Relaxed structures: FePt2Ni

In FePt2Ni, one Pt atom in 16 was replaced by V, Ru or Ta. All runs used one cell of 32 atoms, in which the atoms and the lattice relaxed.

V substituting for Pt in FePt2Ni (P4/mmm), 1 in 16, spin-polarized, relaxed in PBEsol (doubtful):
{"group": "Immm", "cell": {"a": 7.584, "b": 7.618, "c": 14.501}, "sites": [["Fe", "8m", 0.2448, 0.5, 0.3758], ["Fe", "8m", 0.2496, 0, 0.3754], ["Ni", "8l", 0, 0.251, 0.1241], ["Ni", "8l", 0, 0.2542, 0.3751], ["Pt", "2a", 0, 0, 0], ["Pt", "2c", 0, 0, 0.5], ["Pt", "2d", 0, 0.5, 0], ["Pt", "4i", 0, 0, 0.2492], ["Pt", "4j", 0, 0.5, 0.2494], ["Pt", "8k", 0.25, 0.25, 0.25], ["Pt", "8n", 0.2453, 0.2556, 0.5], ["V", "2b", 0, 0.5, 0.5]]}

V substituting for Pt in FePt2Ni (P4/mmm), 1 in 16, spin-polarized, relaxed in r2SCAN (doubtful):
{"group": "Immm", "cell": {"a": 7.678, "b": 7.708, "c": 14.553}, "sites": [["Fe", "8m", 0.2479, 0, 0.1248], ["Fe", "8m", 0.2499, 0.5, 0.1248], ["Ni", "8l", 0, 0.2484, 0.1251], ["Ni", "8l", 0, 0.2487, 0.3755], ["Pt", "2b", 0, 0.5, 0.5], ["Pt", "2c", 0, 0, 0.5], ["Pt", "2d", 0, 0.5, 0], ["Pt", "4i", 0, 0, 0.2496], ["Pt", "4j", 0, 0.5, 0.251], ["Pt", "8k", 0.25, 0.25, 0.25], ["Pt", "8n", 0.2463, 0.2452, 0], ["V", "2a", 0, 0, 0]]}

Ru substituting for Pt in FePt2Ni (P4/mmm), 1 in 16, spin-polarized, relaxed in PBEsol:
{"group": "Immm", "cell": {"a": 7.606, "b": 7.638, "c": 14.478}, "sites": [["Fe", "8m", 0.2457, 0.5, 0.3761], ["Fe", "8m", 0.2496, 0, 0.3751], ["Ni", "8l", 0, 0.251, 0.1245], ["Ni", "8l", 0, 0.2521, 0.3752], ["Pt", "2a", 0, 0, 0], ["Pt", "2c", 0, 0, 0.5], ["Pt", "2d", 0, 0.5, 0], ["Pt", "4i", 0, 0, 0.2492], ["Pt", "4j", 0, 0.5, 0.2495], ["Pt", "8k", 0.25, 0.25, 0.25], ["Pt", "8n", 0.2485, 0.2518, 0.5], ["Ru", "2b", 0, 0.5, 0.5]]}

Ru substituting for Pt in FePt2Ni (P4/mmm), 1 in 16, spin-polarized, relaxed in r2SCAN:
{"group": "Immm", "cell": {"a": 7.688, "b": 7.73, "c": 14.515}, "sites": [["Fe", "8m", 0.2455, 0, 0.1235], ["Fe", "8m", 0.2493, 0.5, 0.1252], ["Ni", "8l", 0, 0.2485, 0.3754], ["Ni", "8l", 0, 0.2496, 0.1248], ["Pt", "2b", 0, 0.5, 0.5], ["Pt", "2c", 0, 0, 0.5], ["Pt", "2d", 0, 0.5, 0], ["Pt", "4i", 0, 0, 0.25], ["Pt", "4j", 0, 0.5, 0.2516], ["Pt", "8k", 0.25, 0.25, 0.25], ["Pt", "8n", 0.2493, 0.2493, 0], ["Ru", "2a", 0, 0, 0]]}

Ta substituting for Pt in FePt2Ni (P4/mmm), 1 in 16, spin-polarized, relaxed in PBEsol:
{"group": "Immm", "cell": {"a": 7.621, "b": 7.639, "c": 14.524}, "sites": [["Fe", "8m", 0.2485, 0, 0.1261], ["Fe", "8m", 0.2499, 0.5, 0.1249], ["Ni", "8l", 0, 0.2517, 0.1247], ["Ni", "8l", 0, 0.2518, 0.3744], ["Pt", "2a", 0, 0, 0], ["Pt", "2c", 0, 0, 0.5], ["Pt", "2d", 0, 0.5, 0], ["Pt", "4i", 0, 0, 0.25], ["Pt", "4j", 0, 0.5, 0.2505], ["Pt", "8k", 0.25, 0.25, 0.25], ["Pt", "8n", 0.2482, 0.2536, 0.5], ["Ta", "2b", 0, 0.5, 0.5]]}

Ta substituting for Pt in FePt2Ni (P4/mmm), 1 in 16, spin-polarized, relaxed in r2SCAN:
{"group": "Immm", "cell": {"a": 7.702, "b": 7.735, "c": 14.57}, "sites": [["Fe", "8m", 0.2465, 0.5, 0.3733], ["Fe", "8m", 0.2497, 0, 0.3748], ["Ni", "8l", 0, 0.2473, 0.3752], ["Ni", "8l", 0, 0.2496, 0.1255], ["Pt", "2b", 0, 0.5, 0.5], ["Pt", "2c", 0, 0, 0.5], ["Pt", "2d", 0, 0.5, 0], ["Pt", "4i", 0, 0, 0.2488], ["Pt", "4j", 0, 0.5, 0.2502], ["Pt", "8k", 0.25, 0.25, 0.25], ["Pt", "8n", 0.2478, 0.2461, 0], ["Ta", "2a", 0, 0, 0]]}
